Relaxed structures: SiC

Hydrostatic pressure was applied to SiC. The atoms and the lattice relaxed at each pressure.

SiC (R3m), at 2 GPa, relaxed in r2SCAN (VASP):
{"group": "R3m", "cell": {"a": 3.069, "c": 52.699}, "sites": [["C", "3a", 0, 0, 0.0357], ["C", "3a", 0, 0, 0.2261], ["C", "3a", 0, 0, 0.3214], ["C", "3a", 0, 0, 0.4644], ["C", "3a", 0, 0, 0.6072], ["C", "3a", 0, 0, 0.7499], ["C", "3a", 0, 0, 0.8452], ["Si", "3a", 0, 0, 0.1904], ["Si", "3a", 0, 0, 0.2857], ["Si", "3a", 0, 0, 0.4286], ["Si", "3a", 0, 0, 0.5714], ["Si", "3a", 0, 0, 0.7142], ["Si", "3a", 0, 0, 0.8095], ["Si", "3a", 0, 0, 0]]}

SiC (R3m), at 2 GPa, relaxed in PBEsol (VASP):
{"group": "R3m", "cell": {"a": 3.072, "c": 52.737}, "sites": [["C", "3a", 0, 0, 0.0357], ["C", "3a", 0, 0, 0.2261], ["C", "3a", 0, 0, 0.3214], ["C", "3a", 0, 0, 0.4644], ["C", "3a", 0, 0, 0.6072], ["C", "3a", 0, 0, 0.7499], ["C", "3a", 0, 0, 0.8452], ["Si", "3a", 0, 0, 0.1904], ["Si", "3a", 0, 0, 0.2857], ["Si", "3a", 0, 0, 0.4286], ["Si", "3a", 0, 0, 0.5714], ["Si", "3a", 0, 0, 0.7142], ["Si", "3a", 0, 0, 0.8095], ["Si", "3a", 0, 0, 0]]}

SiC (R3m), at 6 GPa, relaxed in r2SCAN (VASP):
{"group": "R3m", "cell": {"a": 3.052, "c": 52.408}, "sites": [["C", "3a", 0, 0, 0.0357], ["C", "3a", 0, 0, 0.2261], ["C", "3a", 0, 0, 0.3214], ["C", "3a", 0, 0, 0.4644], ["C", "3a", 0, 0, 0.6072], ["C", "3a", 0, 0, 0.7499], ["C", "3a", 0, 0, 0.8452], ["Si", "3a", 0, 0, 0.1904], ["Si", "3a", 0, 0, 0.2857], ["Si", "3a", 0, 0, 0.4286], ["Si", "3a", 0, 0, 0.5714], ["Si", "3a", 0, 0, 0.7142], ["Si", "3a", 0, 0, 0.8095], ["Si", "3a", 0, 0, 0]]}

SiC (R3m), at 6 GPa, relaxed in PBEsol (VASP):
{"group": "R3m", "cell": {"a": 3.054, "c": 52.439}, "sites": [["C", "3a", 0, 0, 0.0357], ["C", "3a", 0, 0, 0.2262], ["C", "3a", 0, 0, 0.3214], ["C", "3a", 0, 0, 0.4644], ["C", "3a", 0, 0, 0.6072], ["C", "3a", 0, 0, 0.7499], ["C", "3a", 0, 0, 0.8452], ["Si", "3a", 0, 0, 0.1904], ["Si", "3a", 0, 0, 0.2857], ["Si", "3a", 0, 0, 0.4286], ["Si", "3a", 0, 0, 0.5714], ["Si", "3a", 0, 0, 0.7142], ["Si", "3a", 0, 0, 0.8095], ["Si", "3a", 0, 0, 0]]}
